Trigonal HgZn5S4Se2 from first principles

This crystal was built from CdZn5S4Se2 (P3m1; itself made from ZnS by substitution) by replacing Cd by Hg.

Method
r2SCAN: meta-GGA DFT (our DFT code), gave the structure
HSE06: hybrid DFT (VASP), at the r2SCAN geometry

Computing times, on virtual CPUs of a shared AMD EPYC server
Method | k-points | One run
r2SCAN (our DFT code) | 8×8×2 | 82 s on 1 CPU
mTASK (VASP) | 8×8×2 | not given
GLLB-SC (GPAW) | 8×8×2 | not given
HSE12+SOC (our DFT code) | 4×4×1 | 3.5 min on 4 CPUs
HSE06 (VASP) | 4×4×1 | not given
One run is the wall time to compute the 12-atom cell from scratch, at fixed geometry with those k-points, plus any analysis of its bands, orbitals and charges, which differs between methods.

Spin-orbit coupling is left out of the properties listed below, though the crystal holds Hg. The formation energy's elemental references include the S8 molecule. For the thermal conductivity, force constants were fitted to randomly displaced supercells, with k-meshes of their own, for the phonons' Boltzmann equation with three-phonon, four-phonon and isotope scattering. The crystal is perfect, ordered and at its 0 K volume, and conduction and scattering by electrons are left out. With r2SCAN or PBEsol, half of about 90 measured crystals came within a fifth and nine in ten within a factor of 2, not counting the softest and most anharmonic, for which no value is given. Heat that tunnels between modes is added, by Wigner's formula. A random alloy can conduct several times less than an ordered one, and tens of times less if its masses differ widely. A learned potential lacks long-range dipole forces, and is typically 10 to 25% from DFT.

Properties
Method | Band gap (eV) | Formation energy (eV/atom) | Volume per atom (Å³) | Mean lattice thermal conductivity at 300 K (W/(m K))
r2SCAN | 1.32 | −0.803 | 21.59 | 2.87
HSE06 | 1.94 | n/a | n/a | n/a

In r2SCAN the gap is direct; the valence edge is mainly S p. Local-orbital LDA in the program GPAW disagrees on the band gap, giving 0.66 eV. PBEsol+D3(BJ)+U in the program VASP disagrees on the volume per atom, giving 19.88 Å³.

Stability
At 0 K, r2SCAN finds no imaginary vibration at the zone centre.

Structure
The crystal is trigonal (P3m1). Its primitive cell in POSCAR format:
HgZn5S4Se2
1.0
3.9266 0 0
-1.9633 3.4006 0
0 0 19.4047
S Zn Se Hg
4 5 2 1
Direct
0.3333 0.6667 0.9579
0.6667 0.3333 0.4432
0.6667 0.3333 0.8003
0.3333 0.6667 0.2867
0.3333 0.6667 0.8378
0.6667 0.3333 0.3237
0.6667 0.3333 0.6804
0.3333 0.6667 0.167
0 0 0.9954
0 0 0.6356
0 0 0.1216
0 0 0.5004